Relaxed structures: HfZrTiPd4As4

In HfZrTiPd4As4, one Zr atom in 4 was replaced by Sc or Y. All runs used one cell of 44 atoms, in which the atoms and the lattice relaxed.

HfZrTiPd4As4 (Pm), relaxed in r2SCAN:
{"group": "Pm", "cell": {"a": 6.506, "b": 3.871, "c": 7.667, "beta": 90.75}, "sites": [["As", "1a", 0.322, 0, 0.5743], ["As", "1a", 0.7881, 0, 0.3192], ["As", "1b", 0.2867, 0.5, 0.0633], ["As", "1b", 0.7561, 0.5, 0.8042], ["Hf", "1a", 0.9986, 0, 0.9987], ["Pd", "1a", 0.3954, 0, 0.2518], ["Pd", "1a", 0.9032, 0, 0.6311], ["Pd", "1b", 0.1755, 0.5, 0.7523], ["Pd", "1b", 0.6875, 0.5, 0.1203], ["Ti", "1b", 0.5796, 0.5, 0.5078], ["Zr", "1b", 0.0834, 0.5, 0.3794]]}

HfZrTiPd4As4 (Pm), relaxed in PBEsol:
{"group": "Pm", "cell": {"a": 6.417, "b": 3.849, "c": 7.612, "beta": 90.54}, "sites": [["As", "1a", 0.2924, 0, 0.0612], ["As", "1a", 0.7522, 0, 0.8044], ["As", "1b", 0.3203, 0.5, 0.575], ["As", "1b", 0.7871, 0.5, 0.3208], ["Hf", "1b", 0.0004, 0.5, 0.0005], ["Pd", "1a", 0.1768, 0, 0.7517], ["Pd", "1a", 0.6886, 0, 0.1219], ["Pd", "1b", 0.3956, 0.5, 0.2503], ["Pd", "1b", 0.9019, 0.5, 0.6329], ["Ti", "1a", 0.5783, 0, 0.5055], ["Zr", "1a", 0.0828, 0, 0.3783]]}

Sc substituting for Zr in HfZrTiPd4As4 (Pm), 1 in 4, relaxed in r2SCAN:
44
Lattice="6.4249 0 7.6682 -6.5683 0 7.6626 -6.4966 -7.7441 -0.0028" pbc="T T T"
As -4.935 -5.808 1.487
Pd -1.16 -1.925 1.902
Pd -5.881 -7.743 2.823
As -2.126 -3.864 3.245
As -8.617 -7.74 3.265
Ti -3.794 -5.808 3.754
Ti -3.794 -1.935 3.762
Zr -7.074 -5.808 4.77
Zr -0.579 -1.928 4.765
As -5.159 -7.741 5.217
As -5.159 -3.875 5.217
Pd -2.602 -7.738 5.715
Pd -2.602 -3.878 5.715
Pd -2.612 -0.001 5.74
Pd -4.531 -1.94 6.736
Pd 1.966 -1.932 6.739
Pd -4.524 -5.808 6.751
As -8.434 -5.808 7.187
As -1.935 -5.808 7.191
As -1.94 -1.945 7.183
Hf -0.064 -7.732 7.667
Hf -6.564 -3.871 7.677
Hf -0.064 -3.884 7.667
Hf -0.068 -0.001 7.68
As -5.025 -5.808 9.172
As -5.009 -1.939 9.156
As 1.487 -1.933 9.159
Pd -7.741 -5.808 9.575
Pd -1.233 -5.808 9.582
Pd -1.232 -1.947 9.568
Pd -5.964 -3.864 10.498
Pd 0.544 -3.873 10.491
Pd 0.533 -0.009 10.501
As -2.192 -3.876 10.934
As -2.198 -0.008 10.91
Ti -3.873 -5.808 11.441
Ti -3.866 -1.937 11.427
Sc -7.17 -5.808 12.421
Zr -0.651 -1.944 12.43
As -5.251 -7.741 12.883
As -5.251 -3.875 12.883
Pd -2.684 -3.871 13.405
Pd -4.596 -5.808 14.397
As -2.011 -1.927 14.849

Sc substituting for Zr in HfZrTiPd4As4 (Pm), 1 in 4, relaxed in PBEsol:
44
Lattice="6.3534 0.0001 7.6283 -6.462 0.0001 7.5949 -6.4077 -7.7009 -0.0168" pbc="T T T"
As -4.836 -5.776 1.464
Pd -1.149 -1.915 1.89
Pd 0.622 0 2.791
As -8.477 -7.697 3.221
As -2.073 -3.843 3.218
Ti -3.729 -5.776 3.739
Ti -3.728 -1.923 3.748
Zr -6.963 -5.776 4.727
Zr -0.557 -1.915 4.737
As -5.068 -7.698 5.156
As -5.068 -3.853 5.156
Pd -2.556 -7.695 5.685
Pd -2.556 -3.857 5.684
Pd -2.572 -0.001 5.705
Pd -4.454 -5.776 6.679
Pd -4.462 -1.929 6.67
Pd 1.946 -1.921 6.686
As -8.339 -5.776 7.133
As -1.932 -1.933 7.144
As -1.926 -5.776 7.151
Hf -0.059 -7.691 7.603
Hf -6.471 -3.85 7.595
Hf -0.059 -3.86 7.603
Hf -0.064 0 7.611
As -4.909 -5.776 9.093
As -4.893 -1.931 9.081
As 1.514 -1.92 9.098
Pd -7.623 -5.776 9.492
Pd -1.202 -5.776 9.514
Pd -1.203 -1.935 9.501
Pd 0.567 -3.85 10.402
Pd -5.854 -3.844 10.395
Pd 0.554 -0.007 10.412
As -2.123 -3.854 10.849
As -2.127 -0.007 10.83
Ti -3.786 -5.776 11.369
Ti -3.782 -1.927 11.36
Sc -7.04 -5.776 12.326
Zr -0.612 -1.936 12.348
As -5.147 -7.698 12.769
As -5.147 -3.853 12.769
Pd -2.626 -3.85 13.317
Pd -4.514 -5.776 14.274
As -1.986 -1.918 14.756

Y substituting for Zr in HfZrTiPd4As4 (Pm), 1 in 4, relaxed in r2SCAN:
44
Lattice="6.4519 0 7.6849 -6.5948 0 7.6783 -6.5234 -7.7617 -0.0033" pbc="T T T"
Hf -6.518 -7.748 0.008
As -4.971 -5.821 1.48
Pd -1.158 -1.929 1.904
Pd 0.613 0 2.837
As -2.171 -3.853 3.229
As -2.119 -0.001 3.281
Ti -3.838 -5.821 3.748
Ti -3.813 -1.937 3.761
Zr -7.097 -5.821 4.783
Zr -0.579 -1.943 4.773
As -5.187 -7.757 5.229
As -5.187 -3.886 5.229
Pd -2.639 -3.875 5.732
Pd 3.884 -0.006 5.735
Pd -2.606 -0.008 5.754
Pd -4.552 -5.821 6.778
Pd -4.546 -1.954 6.76
Pd 1.977 -1.927 6.763
As -8.464 -5.821 7.183
As -1.939 -1.954 7.197
As -1.983 -5.821 7.266
Hf -6.59 -3.878 7.694
Hf -0.066 -3.895 7.693
Hf -0.067 -0.003 7.697
As -5.056 -5.821 9.206
As 1.495 -1.952 9.173
As -5.029 -1.929 9.17
Pd -7.778 -5.821 9.561
Pd -1.234 -5.821 9.624
Pd -1.23 -1.952 9.586
Pd -5.969 -3.851 10.506
Pd 0.542 -3.88 10.518
Pd 0.554 -0.03 10.509
As -2.242 -0.028 10.91
As -2.19 -3.879 10.962
Ti -3.885 -1.944 11.443
Ti -3.859 -5.821 11.461
Y -7.193 -5.821 12.441
Zr -0.651 -1.938 12.455
As -5.226 -3.843 12.914
As 1.297 -0.037 12.918
Pd -2.677 -3.873 13.436
Pd -4.612 -5.821 14.417
As -2.01 -1.927 14.879

Y substituting for Zr in HfZrTiPd4As4 (Pm), 1 in 4, relaxed in PBEsol:
44
Lattice="6.3811 0 7.6432 -6.4878 0 7.6075 -6.4344 -7.7167 -0.0178" pbc="T T T"
As -4.873 -5.788 1.458
Pd -1.148 -1.917 1.891
Pd 0.619 -0.002 2.8
As -2.114 -3.834 3.2
As -2.068 -0.002 3.249
Ti -3.771 -5.788 3.733
Ti -3.745 -1.927 3.747
Zr -6.986 -5.788 4.737
Zr -0.557 -1.931 4.743
As -5.096 -7.715 5.165
As -5.096 -3.86 5.165
Pd -2.594 -3.854 5.7
Pd -2.563 -0.008 5.718
Pd 3.841 -0.004 5.718
Pd -4.483 -5.788 6.7
Pd -4.476 -1.94 6.689
Pd 1.958 -1.919 6.707
As -8.368 -5.788 7.128
As -1.972 -5.788 7.219
As -1.932 -1.942 7.156
Hf -0.06 -7.704 7.624
Hf -6.496 -3.855 7.608
Hf -0.06 -3.871 7.624
Hf -0.062 -0.003 7.626
As -4.938 -5.788 9.122
As -4.912 -1.921 9.093
As 1.523 -1.938 9.11
Pd -7.659 -5.788 9.481
Pd -1.201 -1.941 9.516
Pd -1.203 -5.788 9.551
Pd 0.565 -3.857 10.426
Pd -5.863 -3.832 10.4
Pd 0.572 -0.026 10.418
As -2.168 -0.024 10.825
As -2.121 -3.857 10.875
Ti -3.774 -5.788 11.388
Ti -3.798 -1.932 11.372
Y -7.062 -5.788 12.343
Zr -0.61 -1.927 12.369
As -5.121 -3.825 12.794
As 1.313 -0.033 12.812
Pd -2.617 -3.85 13.343
Pd -4.522 -5.788 14.293
As -1.985 -1.916 14.782
